InSeF (P63mc)

This crystal was built from BiSeF (P63mc) by replacing Bi by In.

The geometry is from r2SCAN (our DFT code, 500 eV cutoff) under symmetry constraints. Single-point runs followed with the hybrid HSE06 (VASP). Values from PBEsol (our DFT code) follow a separate relaxation.

Computing times, on virtual CPUs of a shared AMD EPYC server
Method | k-points | One run
r2SCAN (our DFT code) | 7×7×3 | 25 s on 1 CPU
PBEsol (our DFT code) | 7×7×3 | 20 s on 1 CPU
SCAN (VASP) | 7×7×3 | not given
rMGGAC (VASP) | 7×7×3 | not given
HSE06 (VASP) | 4×4×2 | not given
DD-r2SCANH (our DFT code) | 4×4×2 | 54 s on 1 CPU
RPA@r2SCAN (VASP) | n/a | not given
One run is the wall time to compute the 6-atom cell from scratch, at fixed geometry with those k-points, plus any analysis of its bands, orbitals and charges, which differs between methods. One run of DD-r2SCANH (our DFT code) leaves out the run for its permittivity. The RPA's time for a cell covers about twenty starts of its program, on the primitive cell and several k-meshes, which count as one run.

The cell's proportions changed by 24% as it relaxed. A machine-learned potential finds that this structure, once disturbed, distorts and gains at least 51 meV per atom.

The crystal is hexagonal, P63mc (No. 186), with a = 4.052 Å, c = 8.012 Å. Its sites are F 2a (0, 0, 0.083); Se 2b (1/3, 2/3, 0.337); In 2b (1/3, 2/3, 0.003). In has 3 F at 2.43 and 4 Se at 2.68 to 2.69 Å.

Band gap (eV): r2SCAN gives 0.56, HSE06 gives 0.97, PBEsol gives 0.04
Formation energy (eV/atom): r2SCAN gives −1.510, PBEsol gives −1.294
Volume per atom (Å³): r2SCAN gives 18.99, PBEsol gives 18.82
Harmonic-mean electron mass (m_e): r2SCAN gives 0.069
Harmonic-mean hole mass (m_e): r2SCAN gives 0.18
Highest TO phonon at Γ (cm⁻¹): r2SCAN gives 275, PBEsol gives 253

In r2SCAN the gap is direct; the valence edge is mainly Se p; the conduction edge is mainly In s and Se s. The hybrid DD-r2SCANH in our DFT code disagrees on the band gap, giving 1.29 eV. rMGGAC in the program VASP disagrees on the band gap, giving 1.29 eV.

At 0 K, r2SCAN finds no imaginary vibration at the zone centre, though PBEsol finds it unstable against strain. The RPA's numerical error is about 5 meV per atom in a crystal with a clear gap and 15 in one without, or at times three times that, so it doesn't resolve smaller differences. In RPA@r2SCAN (VASP), at the r2SCAN geometry, this crystal's formation energy from the elements is −1.425 eV/atom.